Relaxed structures from a DFT study of Sr on B's site in BN (P63/mmc)

They can include metastable forms and reference structures, such as a clean host or a free molecule. Learned potentials proposed many of the starting structures, and made any amorphous part.

A periodic cell (B47N48Sr, charge -2, net moment 1 μB), relaxed in DD-RSH-CAM:
96
Lattice="3.7508 -6.4965 6.5286 -7.5016 0 6.5286 -5.001 -8.662 0" pbc="T T T"
N -6.361 -7.988 1.631
B -0.003 -2.887 1.622
N -0.003 -1.458 1.616
B -1.275 -0.708 1.646
B -3.722 -9.388 1.679
N -1.257 -3.626 1.701
B -2.506 -2.895 1.731
N -2.523 -1.475 1.676
N -3.642 -8.009 1.784
B -1.275 -5.069 1.767
B -2.483 -7.282 1.881
N -3.754 -3.597 1.87
N -2.525 -5.781 1.975
B -3.752 -4.986 2.264
N -5.018 -5.524 2.725
B -5.013 -5.767 4.33
N -5.012 -7.231 4.738
B -3.76 -12.265 4.817
N -2.516 -11.551 4.785
B -8.758 -7.941 4.841
B -6.243 -7.933 4.821
B -3.78 -7.932 4.814
N 1.246 -5.055 4.783
N -6.284 -5.048 4.817
N -3.734 -5.045 4.809
N -5.008 -11.549 4.905
B -7.505 -10.103 4.918
B -5.01 -10.102 4.897
B -2.52 -10.109 4.861
N -8.763 -9.387 4.877
N -6.26 -9.385 4.909
N -3.763 -9.385 4.9
N -1.263 -9.385 4.872
B -1.268 -7.941 4.883
N -7.516 -7.221 4.856
N -2.509 -7.218 4.871
N -0.009 -7.218 4.889
B -7.508 -5.771 4.87
B -2.511 -5.769 4.883
B -0.004 -5.774 4.879
N -1.247 -5.051 4.939
B -6.267 -3.628 4.883
B -3.75 -3.624 4.898
B -1.255 -3.609 4.933
N -5.009 -2.895 4.879
N -2.502 -2.883 4.948
B -5.008 -1.458 4.851
Sr -1.181 -13.092 6.994
B -3.765 -5.074 8.043
N -3.741 -3.639 7.996
B -7.493 -11.574 8.091
N -7.489 -10.133 8.131
N -6.239 -7.962 8.136
N -3.758 -7.949 8.114
B -5.004 -7.23 8.092
B -2.509 -7.233 8.127
N -5.017 -5.791 8.074
N -2.519 -5.794 8.095
B -6.269 -5.067 8.105
N -6.254 -3.629 8.104
B -4.989 -2.918 8.076
N -6.243 -12.29 8.161
N -9.975 -10.157 8.157
N -4.997 -10.122 8.206
B -8.742 -9.411 8.186
B -6.247 -9.407 8.152
B -3.759 -9.385 8.211
N -1.264 -7.951 8.193
B -7.487 -7.241 8.198
B -0.009 -7.232 8.211
N -7.517 -5.793 8.184
B -1.272 -5.074 8.176
B -3.766 -13.765 8.326
B -4.984 -11.569 8.269
B -1.259 -9.377 8.344
N -8.703 -7.968 8.278
N -0.051 -5.793 8.259
N -2.519 -10.084 8.373
N -3.735 -12.273 8.46
B -2.518 -11.481 8.757
B -8.761 -12.263 10.999
N -8.762 -13.741 11.078
B -7.511 -14.462 11.193
B -5.009 -5.795 11.214
N -6.269 -13.718 11.306
B -6.262 -12.264 11.346
N -7.508 -11.548 11.312
B -3.762 -7.955 11.344
N -5.011 -7.233 11.306
N -2.511 -7.236 11.295
N -5.02 -11.549 11.446
B -7.512 -10.112 11.405
B -5.014 -10.108 11.447
N -6.263 -9.384 11.441
N -3.766 -9.387 11.44
B -6.264 -7.944 11.398

A periodic cell (B47N48Sr, charge -1), relaxed in HSE06:
96
Lattice="3.7508 -6.4965 6.5286 -7.5016 0 6.5286 -5.001 -8.662 0" pbc="T T T"
Sr -4.64 -7.61 0.562
N -5.018 -5.68 1.673
B -1.286 -5.072 1.771
B -3.806 -5.046 1.827
N -3.771 -3.596 1.776
N -1.272 -3.618 1.76
B -2.535 -2.896 1.794
B -0.022 -2.879 1.795
N -2.549 -1.475 1.814
N -2.523 -5.814 1.937
N -6.382 -8.005 1.952
N 0.001 -1.438 2.008
B -1.323 -0.719 1.98
B -2.438 -7.263 2.212
B -3.69 -9.448 2.269
N -3.52 -8.081 2.725
B -3.755 -7.924 4.345
N -5.022 -7.188 4.732
N -2.511 -11.535 4.817
N -3.766 -9.383 4.834
B -8.754 -7.916 4.812
B -6.248 -7.904 4.807
N -2.496 -7.182 4.825
B -5.017 -5.771 4.815
N 1.245 -5.032 4.801
B -5.004 -1.424 4.806
B -3.767 -12.247 4.861
B -7.504 -10.081 4.907
B -5.005 -10.08 4.909
B -2.528 -10.078 4.864
N -8.766 -9.358 4.857
N -6.264 -9.36 4.896
N -1.264 -9.359 4.863
B -1.274 -7.904 4.894
N -7.522 -7.189 4.876
N -0.003 -7.193 4.923
B -7.515 -5.75 4.859
B -2.51 -5.761 4.9
B -0.013 -5.752 4.911
N -6.271 -5.025 4.884
N -3.763 -5.029 4.881
B -6.261 -3.591 4.862
B -3.76 -3.594 4.904
N -5.014 -2.859 4.876
N -2.511 -2.864 4.949
N -5.01 -11.534 4.959
N -1.254 -5.029 4.968
B -1.259 -3.588 4.967
B -5.027 -7.221 8.044
B -3.786 -5.06 8.038
N -6.28 -12.28 8.088
B -7.521 -11.561 8.076
B -5.011 -11.565 8.111
N -7.518 -10.118 8.109
N -5.027 -10.113 8.088
B -6.267 -9.393 8.078
B -3.78 -9.379 8.103
N -6.271 -7.947 8.072
N -3.785 -7.936 8.075
N -1.287 -7.944 8.144
B -2.532 -7.227 8.071
N -5.038 -5.776 8.054
N -2.543 -5.781 8.061
B -6.286 -5.055 8.125
B -1.288 -5.064 8.099
N -3.777 -3.618 8.059
N -3.778 -12.282 8.173
B -2.503 -11.543 8.192
N -2.543 -10.082 8.179
B -1.28 -9.388 8.204
B -7.512 -7.227 8.16
B -0.035 -7.228 8.226
N -7.529 -5.783 8.188
N -0.064 -5.787 8.195
N -6.279 -3.613 8.191
B -5.023 -2.902 8.165
B -3.785 -13.749 8.294
N -10.003 -10.136 8.326
B -8.753 -9.402 8.262
N -8.74 -7.957 8.307
B -7.498 -14.416 11.058
N -8.765 -13.688 11.057
N -6.268 -13.689 11.236
B -8.772 -12.23 11.191
N -2.513 -7.19 11.221
B -5.03 -5.751 11.164
B -6.264 -12.237 11.278
N -7.519 -11.523 11.273
B -3.764 -7.925 11.264
N -5.009 -7.189 11.283
N -5.022 -11.521 11.371
B -7.524 -10.072 11.37
B -5.017 -10.079 11.38
N -6.265 -9.357 11.396
N -3.764 -9.357 11.366
B -6.268 -7.915 11.392

A periodic cell (B47N48Sr, charge -1), relaxed in DD-RSH-CAM:
96
Lattice="3.7508 -6.4965 6.5286 -7.5016 0 6.5286 -5.001 -8.662 0" pbc="T T T"
Sr -4.51 -7.345 0.572
N -6.352 -7.973 1.712
B -1.267 -5.036 1.796
N -1.254 -3.585 1.758
N -3.748 -3.547 1.811
B -2.511 -2.852 1.789
B -0.002 -2.846 1.767
N -2.525 -1.434 1.772
B -1.291 -0.677 1.835
N -5.011 -5.614 1.931
N 0.022 -1.403 1.925
N -2.506 -5.777 1.993
B -3.79 -4.984 1.962
B -3.68 -9.415 2.205
B -2.411 -7.235 2.259
N -3.514 -8.065 2.701
B -3.768 -7.943 4.322
N -5.04 -7.214 4.71
B -3.785 -12.274 4.84
N -2.527 -11.561 4.797
B -2.546 -10.102 4.836
N -8.783 -9.384 4.839
N -3.781 -9.407 4.792
N -1.282 -9.384 4.848
B -8.772 -7.943 4.794
B -6.263 -7.929 4.784
N -7.539 -7.217 4.845
N -2.51 -7.204 4.814
B -7.531 -5.776 4.84
B -5.034 -5.796 4.793
N 1.225 -5.057 4.799
B -5.023 -1.451 4.808
N -5.026 -11.557 4.922
B -7.52 -10.105 4.878
B -5.019 -10.104 4.865
N -6.279 -9.384 4.854
B -1.29 -7.928 4.883
N -0.021 -7.218 4.915
B -2.527 -5.783 4.897
B -0.03 -5.776 4.903
N -6.289 -5.052 4.879
N -3.779 -5.053 4.883
B -6.282 -3.617 4.865
B -3.777 -3.618 4.902
B -1.275 -3.611 4.944
N -5.033 -2.886 4.878
N -2.528 -2.888 4.931
N -1.271 -5.051 4.959
N -6.259 -12.244 8.097
B -7.5 -11.526 8.089
B -4.991 -11.526 8.121
N -7.498 -10.084 8.126
N -5.007 -10.074 8.101
B -6.247 -9.358 8.095
B -3.76 -9.338 8.113
N -6.252 -7.912 8.089
N -3.767 -7.897 8.084
B -5.009 -7.185 8.06
B -2.514 -7.189 8.087
N -5.019 -5.742 8.072
N -2.523 -5.744 8.083
B -6.267 -5.022 8.139
B -3.766 -5.027 8.059
B -1.269 -5.028 8.11
N -3.754 -3.587 8.081
B -3.761 -13.712 8.213
N -3.757 -12.239 8.184
N -2.524 -10.037 8.205
B -1.261 -9.343 8.232
N -1.268 -7.902 8.154
B -7.492 -7.192 8.188
B -0.014 -7.189 8.207
N -7.511 -5.749 8.207
N -0.044 -5.747 8.184
N -6.257 -3.581 8.191
B -5 -2.872 8.167
B -2.489 -11.492 8.294
N -9.979 -10.107 8.314
B -8.733 -9.37 8.276
N -8.719 -7.924 8.344
B -7.522 -14.449 11.072
N -8.786 -13.719 11.076
N -6.29 -13.718 11.237
B -8.793 -12.259 11.173
N -2.532 -7.217 11.236
B -5.05 -5.783 11.192
B -6.28 -12.266 11.269
N -7.538 -11.554 11.279
B -3.785 -7.949 11.282
N -5.03 -7.22 11.284
N -5.04 -11.549 11.357
B -7.543 -10.098 11.363
B -5.037 -10.106 11.375
N -6.285 -9.385 11.39
N -3.785 -9.383 11.372
B -6.287 -7.941 11.387

A periodic cell (B47N48Sr, atomic moments summing to 0.8 μB), relaxed in r2SCAN+rVV10:
96
Lattice="3.7508 -6.4965 6.5286 -7.5016 0 6.5286 -5.001 -8.662 0" pbc="T T T"
N -3.627 -8.031 1.126
B -3.769 -5.045 1.323
B -1.243 -0.731 1.284
N -2.514 -5.794 1.435
N 0.016 -1.446 1.398
N -3.75 -3.591 1.497
B -2.499 -2.886 1.525
N -2.504 -1.444 1.475
B -1.271 -5.064 1.581
N -1.253 -3.614 1.572
B -0.001 -2.884 1.558
Sr -4.911 -7.258 2.881
N -2.506 -11.542 4.832
N 1.244 -5.049 4.812
B -3.752 -12.269 4.852
N -5.006 -11.543 4.925
B -2.499 -10.108 4.945
N -8.749 -9.383 4.922
N -1.253 -9.382 4.916
B -8.755 -7.941 4.939
N -0.006 -7.218 4.883
B -0.001 -5.774 4.878
N -1.257 -5.053 4.948
B -1.254 -3.608 4.94
N -5 -2.891 4.936
B -5.004 -1.443 4.876
B -7.508 -10.105 4.99
B -1.248 -7.944 4.974
B -6.251 -3.607 4.966
B -3.754 -3.606 5.001
N -2.504 -2.887 4.957
B -5.003 -10.113 5.071
N -6.252 -9.378 5.121
N -3.754 -9.377 5.11
N -7.495 -7.22 5.091
N -2.506 -7.221 5.136
B -7.508 -5.772 5.054
B -2.495 -5.772 5.096
N -6.247 -5.057 5.118
N -3.756 -5.057 5.139
B -3.735 -7.953 5.339
B -6.27 -7.948 5.313
B -5.005 -5.757 5.329
N -5.002 -7.22 5.455
N -2.64 -14.487 7.661
N -1.291 -12.136 7.714
B -11.186 -9.403 7.835
B -3.786 -13.696 7.853
B -2.512 -11.499 7.897
B -9.977 -7.272 7.851
N -3.767 -12.249 7.972
N -9.963 -10.151 8.058
N -2.517 -10.064 8.113
B -8.734 -9.399 8.127
B -1.249 -9.372 8.109
N -8.711 -7.956 8.082
B 0.001 -7.213 8.079
N -0.024 -5.77 8.056
N -6.252 -12.271 8.202
B -7.498 -11.555 8.238
B -5.005 -11.543 8.153
N -7.488 -10.116 8.238
N -5 -10.1 8.246
B -3.756 -9.366 8.239
N -1.247 -7.93 8.188
B -7.494 -7.223 8.219
N -7.512 -5.777 8.213
B -1.259 -5.05 8.182
N -6.255 -3.613 8.186
N -3.743 -3.624 8.245
B -4.99 -2.908 8.177
B -6.248 -9.386 8.279
N -6.244 -7.941 8.304
N -3.752 -7.927 8.306
B -5.002 -7.211 8.323
B -2.495 -7.215 8.263
N -5.01 -5.771 8.299
N -2.504 -5.775 8.257
B -6.265 -5.051 8.254
B -3.752 -5.058 8.286
N -8.752 -13.713 11.306
N -7.499 -11.549 11.344
N -5.001 -7.22 11.337
N -2.498 -7.222 11.34
B -4.998 -5.771 11.345
B -7.504 -14.435 11.364
N -6.242 -13.715 11.359
B -8.753 -12.274 11.356
B -6.251 -12.274 11.375
N -4.994 -11.553 11.432
B -7.501 -10.109 11.381
B -4.999 -10.107 11.399
N -6.25 -9.385 11.374
N -3.746 -9.39 11.399
B -6.251 -7.94 11.369
B -3.749 -7.94 11.353
